Relaxed structures: Cd2Hg3SeTe4

Films of Cd2Hg3SeTe4 with (100) faces were cut to different thicknesses. Each has the bulk's composition, and bare surfaces. Indices refer to the conventional cell of the ordered crystal (Imm2). The in-plane lattice was held at the bulk's, and all atoms relaxed.

Cd2Hg3SeTe4 (Imm2), relaxed in PBE (CP2K):
{"group": "Imm2", "cell": {"a": 4.673, "b": 23.314, "c": 6.578}, "sites": [["Cd", "4d", 0, 0.201, 0.0064], ["Hg", "2a", 0, 0, 0.9775], ["Hg", "4d", 0, 0.4057, 0.0045], ["Se", "2b", 0, 0.5, 0.25], ["Te", "4d", 0, 0.0978, 0.2478], ["Te", "4d", 0, 0.3025, 0.2526]]}

The (100) surface of Cd2Hg3SeTe4 (Imm2), 4.6 Å film, relaxed in PBEsol (VASP):
20
Lattice="6.4107 0 0 0 22.7587 0 0 0 15.2813" pbc="T T F"
Te 1.846 9.092 6.065
Te 1.846 13.667 6.065
Te 1.808 4.453 6.269
Te 1.808 18.305 6.269
Se 1.848 0 6.563
Hg 3.061 11.379 7.076
Cd 2.943 6.808 7.216
Cd 2.943 15.951 7.216
Hg 2.968 2.209 7.443
Hg 2.968 20.549 7.443
Hg 6.174 9.17 7.838
Hg 6.174 13.589 7.838
Cd 6.149 4.572 8.065
Cd 6.149 18.187 8.065
Hg 6.266 0 8.206
Se 5.053 11.379 8.718
Te 5.013 6.926 9.012
Te 5.013 15.833 9.012
Te 5.051 2.287 9.216
Te 5.051 20.471 9.216

The (100) surface of Cd2Hg3SeTe4 (Imm2), 4.6 Å film, relaxed in PBE (CP2K):
20
Lattice="6.5781 0 0 0 23.3142 0 0 0 15.2813" pbc="T T F"
Te 1.891 9.315 6.057
Te 1.891 14 6.057
Te 1.852 4.573 6.227
Te 1.852 18.741 6.227
Se 1.894 0 6.52
Hg 3.144 11.657 7.092
Cd 3.029 6.971 7.21
Cd 3.029 16.343 7.21
Hg 3.044 2.26 7.409
Hg 3.044 21.054 7.409
Hg 6.333 9.397 7.873
Hg 6.333 13.917 7.873
Cd 6.318 4.686 8.071
Cd 6.318 18.629 8.071
Hg 6.433 0 8.189
Se 5.183 11.657 8.762
Te 5.141 7.084 9.054
Te 5.141 16.231 9.054
Te 5.18 2.342 9.225
Te 5.18 20.972 9.225

The (100) surface of Cd2Hg3SeTe4 (Imm2), 6.8 Å film, relaxed in PBEsol (VASP):
30
Lattice="6.4107 0 0 0 22.7587 0 0 0 17.5626" pbc="T T F"
Te 1.544 4.51 6.284
Te 1.634 9.161 6.285
Te 1.634 13.597 6.285
Te 1.544 18.249 6.284
Se 1.625 0 6.425
Hg 2.881 2.213 7.014
Cd 2.905 6.802 6.985
Cd 2.905 15.957 6.985
Hg 2.881 20.546 7.014
Hg 3.106 11.379 7.074
Hg 0.42 0 8.781
Te 5.027 2.229 8.781
Cd 0.227 4.564 8.781
Te 5.015 6.891 8.781
Hg 0.374 9.185 8.781
Se 5.096 11.379 8.781
Hg 0.374 13.574 8.781
Te 5.015 15.868 8.781
Cd 0.227 18.195 8.781
Te 5.027 20.53 8.781
Hg 2.881 2.213 10.548
Hg 3.106 11.379 10.489
Hg 2.881 20.546 10.548
Cd 2.905 6.802 10.577
Cd 2.905 15.957 10.577
Se 1.625 0 11.138
Te 1.544 4.51 11.278
Te 1.634 9.161 11.278
Te 1.634 13.597 11.278
Te 1.544 18.249 11.278

The (100) surface of Cd2Hg3SeTe4 (Imm2), 6.8 Å film, relaxed in PBE (CP2K):
30
Lattice="6.5781 0 0 0 23.3142 0 0 0 17.5626" pbc="T T F"
Te 1.573 4.625 6.231
Te 1.69 9.381 6.23
Te 1.69 13.933 6.23
Te 1.573 18.689 6.231
Se 1.664 0 6.379
Hg 2.954 2.268 6.94
Cd 2.999 6.959 6.914
Cd 2.999 16.356 6.914
Hg 2.954 21.046 6.94
Hg 3.213 11.657 7.012
Hg 0.436 0 8.781
Te 5.132 2.274 8.781
Cd 0.205 4.664 8.781
Te 5.132 7.056 8.781
Hg 0.393 9.412 8.781
Se 5.225 11.657 8.781
Hg 0.393 13.902 8.781
Te 5.132 16.258 8.781
Cd 0.205 18.65 8.781
Te 5.132 21.04 8.781
Hg 2.954 2.268 10.622
Cd 2.999 6.959 10.648
Hg 3.213 11.657 10.551
Cd 2.999 16.356 10.648
Hg 2.954 21.046 10.622
Se 1.664 0 11.184
Te 1.573 4.625 11.331
Te 1.69 9.381 11.332
Te 1.69 13.933 11.332
Te 1.573 18.689 11.331

The (100) surface of Cd2Hg3SeTe4 (Imm2), 9.1 Å film, relaxed in PBEsol (VASP):
40
Lattice="6.4107 0 0 0 22.7587 0 0 0 19.844" pbc="T T F"
Te 1.605 4.475 6.225
Te 1.696 9.156 6.19
Te 1.696 13.602 6.19
Te 1.605 18.284 6.225
Se 1.726 0 6.433
Cd 2.837 6.792 7.102
Cd 2.837 15.967 7.102
Hg 2.888 2.224 7.197
Hg 3.033 11.379 7.199
Hg 2.888 20.535 7.197
Hg 0.056 9.241 8.414
Hg 0.056 13.518 8.414
Hg 0.137 0 8.492
Cd 0.131 4.548 8.584
Cd 0.131 18.211 8.584
Te 4.949 6.87 8.883
Se 4.952 11.379 8.949
Te 4.949 15.889 8.883
Te 4.953 2.251 9.013
Te 4.953 20.508 9.013
Te 1.748 9.128 10.831
Te 1.748 13.63 10.831
Se 1.746 0 10.895
Te 1.744 4.509 10.961
Te 1.744 18.249 10.961
Cd 3.336 6.832 11.26
Cd 3.336 15.927 11.26
Hg 3.262 2.139 11.43
Hg 3.343 11.379 11.352
Hg 3.262 20.62 11.43
Hg 6.239 0 12.645
Hg 6.094 9.155 12.647
Hg 6.094 13.603 12.647
Cd 6.042 4.587 12.742
Cd 6.042 18.171 12.742
Se 4.932 11.379 13.411
Te 4.811 6.904 13.619
Te 4.811 15.854 13.619
Te 4.902 2.223 13.654
Te 4.902 20.536 13.654

The (100) surface of Cd2Hg3SeTe4 (Imm2), 9.1 Å film, relaxed in PBE (CP2K):
40
Lattice="6.5781 0 0 0 23.3142 0 0 0 19.844" pbc="T T F"
Te 1.655 4.591 6.145
Te 1.778 9.364 6.088
Te 1.778 13.95 6.088
Te 1.655 18.723 6.145
Se 1.825 0 6.314
Cd 2.953 6.945 7.033
Cd 2.953 16.369 7.033
Hg 2.988 2.29 7.126
Hg 3.14 11.657 7.112
Hg 2.988 21.024 7.126
Hg 0.032 0 8.234
Hg 6.565 9.503 8.261
Hg 6.565 13.811 8.261
Cd 0.106 4.63 8.531
Cd 0.106 18.684 8.531
Te 5.091 7.04 8.872
Se 5.073 11.657 8.919
Te 5.091 16.274 8.872
Te 5.074 2.286 9.012
Te 5.074 21.028 9.012
Te 1.785 9.371 10.832
Te 1.785 13.943 10.832
Se 1.784 0 10.925
Te 1.801 4.617 10.972
Te 1.801 18.697 10.972
Cd 3.395 7.027 11.313
Cd 3.395 16.287 11.313
Hg 3.276 2.154 11.583
Hg 3.321 11.657 11.609
Hg 3.276 21.16 11.583
Hg 6.429 0 12.732
Hg 6.277 9.367 12.718
Hg 6.277 13.947 12.718
Cd 6.242 4.712 12.811
Cd 6.242 18.603 12.811
Se 5.114 11.657 13.53
Te 4.944 7.066 13.698
Te 4.944 16.249 13.698
Te 5.068 2.293 13.756
Te 5.068 21.021 13.756
